Relaxed structures: Mo

In pure Mo, a fraction x of the Mo atoms was replaced by W. Every composition used one cell of 4 atoms, and the atoms and the lattice relaxed.

Mo3W (Fm-3m), relaxed in SG4 (VASP):
{"group": "Fm-3m", "cell": {"a": 6.278}, "sites": [["Mo", "4b", 0, 0, 0.5], ["Mo", "8c", 0.25, 0.25, 0.25], ["W", "4a", 0, 0, 0]]}

MoW (Pm-3m), relaxed in SG4 (VASP):
{"group": "Pm-3m", "cell": {"a": 3.146}, "sites": [["Mo", "1b", 0.5, 0.5, 0.5], ["W", "1a", 0, 0, 0]]}

MoW3 (Fm-3m), relaxed in SG4 (VASP):
{"group": "Fm-3m", "cell": {"a": 6.304}, "sites": [["Mo", "4b", 0, 0, 0.5], ["W", "4a", 0, 0, 0], ["W", "8c", 0.25, 0.25, 0.25]]}

W (Im-3m), relaxed in SG4 (VASP):
{"group": "Im-3m", "cell": {"a": 3.158}, "sites": [["W", "2a", 0, 0, 0]]}
